Relaxed structures: Zr2SSe3

In Zr2SSe3, every Zr atom was replaced by Ge or Mo. Each began in the structure of Zr2SSe3, and the atoms and the lattice relaxed within its symmetry.

Zr2SSe3 (C2/m), relaxed in r2SCAN+rVV10:
{"group": "C2/m", "cell": {"a": 13.867, "b": 3.76, "c": 13.017, "beta": 117.65}, "sites": [["S", "4i", 0.1142, 0.5, 0.8907], ["Se", "4i", 0.1279, 0.5, 0.396], ["Se", "4i", 0.1283, 0, 0.6481], ["Se", "4i", 0.13, 0, 0.1456], ["Zr", "2b", 0, 0.5, 0], ["Zr", "2d", 0, 0.5, 0.5], ["Zr", "4i", 0.0018, 0, 0.7534]]}

Ge2SSe3 (C2/m), relaxed in rVV10:
{"group": "C2/m", "cell": {"a": 13.477, "b": 3.635, "c": 12.631, "beta": 116.97}, "sites": [["Ge", "2b", 0, 0.5, 0], ["Ge", "2d", 0, 0.5, 0.5], ["Ge", "4i", 0.0018, 0, 0.7554], ["S", "4i", 0.1155, 0.5, 0.892], ["Se", "4i", 0.1286, 0, 0.65], ["Se", "4i", 0.1287, 0.5, 0.3958], ["Se", "4i", 0.1302, 0, 0.1432]]}

Mo2SSe3 (C2/m), unstable to distortion according to a learned potential, relaxed in r2SCAN+rVV10:
{"group": "C2/m", "cell": {"a": 14.042, "b": 3.273, "c": 11.341, "beta": 113.21}, "sites": [["Mo", "2b", 0, 0.5, 0], ["Mo", "2d", 0, 0.5, 0.5], ["Mo", "4i", 0.0015, 0, 0.2476], ["S", "4i", 0.117, 0.5, 0.8901], ["Se", "4i", 0.1303, 0, 0.6503], ["Se", "4i", 0.1323, 0.5, 0.3987], ["Se", "4i", 0.1337, 0, 0.145]]}

Mo2SSe3 (C2/m), unstable to distortion according to a learned potential, relaxed in rVV10:
{"group": "C2/m", "cell": {"a": 14.087, "b": 3.319, "c": 11.5, "beta": 113.36}, "sites": [["Mo", "2b", 0, 0.5, 0], ["Mo", "2d", 0, 0.5, 0.5], ["Mo", "4i", 0.0014, 0, 0.2468], ["S", "4i", 0.1187, 0.5, 0.8909], ["Se", "4i", 0.1326, 0, 0.6514], ["Se", "4i", 0.1345, 0.5, 0.3992], ["Se", "4i", 0.1364, 0, 0.1456]]}

Mo2SSe3 (C2/m), held on the lattice of Zr2SSe3, spin-polarized, relaxed in r2SCAN+rVV10:
{"group": "C2/m", "cell": {"a": 13.864, "b": 3.764, "c": 13.012, "beta": 117.67}, "sites": [["Mo", "2b", 0, 0.5, 0], ["Mo", "2d", 0, 0.5, 0.5], ["Mo", "4i", 0.0029, 0, 0.2082], ["S", "4i", 0.1109, 0.5, 0.8955], ["Se", "4i", 0.1036, 0.5, 0.3678], ["Se", "4i", 0.1056, 0, 0.6489], ["Se", "4i", 0.1339, 0, 0.1326]]}

Mo2SSe3 (C2/m), held on the lattice of Zr2SSe3, spin-polarized, relaxed in rVV10:
{"group": "C2/m", "cell": {"a": 13.863, "b": 3.797, "c": 13.119, "beta": 117.89}, "sites": [["Mo", "2b", 0, 0.5, 0], ["Mo", "2d", 0, 0.5, 0.5], ["Mo", "4i", 0.0006, 0, 0.7958], ["S", "4i", 0.1159, 0.5, 0.8991], ["Se", "4i", 0.106, 0.5, 0.3686], ["Se", "4i", 0.1099, 0, 0.65], ["Se", "4i", 0.1371, 0, 0.1349]]}
